Crystal record: K3ZnHg2Sb3 (R32)

K3ZnHg2Sb3 was derived from KHgSb (P-6m2; itself made from KZnAs by substitution) by replacing 33.3% of the Hg by Zn in an ordered pattern.

How was it computed?
We optimised the atoms and lattice with plane-wave PBE in VASP, keeping the symmetry. For comparison we relaxed it with the machine-learned potential PET-OMat-S.

Computing times, on virtual CPUs of a shared server
Method | k-points | One run
PBE (VASP) | 5×5×5 | 4 min on 1 CPU
HSE06 (VASP) | 3×3×3 | 6.1 min on 8 CPUs
PET-OMat-S | n/a | under 1 s on 1 CPU
One run is the wall time to compute the 9-atom cell from scratch, at fixed geometry with those k-points, plus any analysis of its bands, orbitals and charges, which differs between methods.

The density of states is a broadened average over interpolated bands, and can be 20% or more from the value at the Fermi level itself. The orbitals' densities at the program's own Fermi level add up to more than the PBE density of states. Two such values in three are over 10% too low, and some by half. A review of the runs doubts the density of states, as the average over energy may be centred away from the program's own Fermi level.

What does the calculation predict?
Formation energy (eV/atom): PBE gives −0.368, PET-OMat-S gives −0.348
Volume per atom (Å³): PBE gives 35.64, PET-OMat-S gives 35.42
Bulk modulus (GPa): PET-OMat-S gives 21
Density of states within 0.4 eV of E_F (states/eV per atom): PBE gives 0.06

It has no band gap in PBE, and the states at the Fermi level are mainly Sb p.

What is known of its stability?
At 0 K, PET-OMat-S finds no imaginary vibration in a supercell of 72 atoms.

Where are the atoms?
data_K3ZnHg2Sb3
_symmetry_space_group_name_H-M 'R32'
_symmetry_Int_Tables_number 155
_cell_length_a 8.272
_cell_length_b 8.272
_cell_length_c 16.241
_cell_angle_alpha 90
_cell_angle_beta 90
_cell_angle_gamma 120
loop_
_atom_site_label
_atom_site_fract_x
_atom_site_fract_y
_atom_site_fract_z
K1 0 0.6669 0.5
Sb1 0 0.3187 0
Zn1 0 0 0
Hg1 0 0 0.3332